Relaxed structures: GaAs

In GaAs, a fraction x of the Ga atoms was replaced by Al. Every composition used one cell of 8 atoms with 4 of these sites, and the atoms and the lattice relaxed.

GaAs (Cmc21), relaxed in LDA (GPAW):
{"group": "Cmc2_1", "cell": {"a": 3.971, "b": 6.871, "c": 6.543}, "sites": [["As", "4a", 0, 0.3333, 0.126], ["Ga", "4a", 0, 0.3333, 0.5]]}

AlAs (Cmc21), relaxed in LDA (GPAW) (doubtful):
{"group": "Cmc2_1", "cell": {"a": 3.977, "b": 6.885, "c": 6.538}, "sites": [["Al", "4a", 0, 0.3334, 0.5002], ["As", "4a", 0, 0.3332, 0.1258]]}
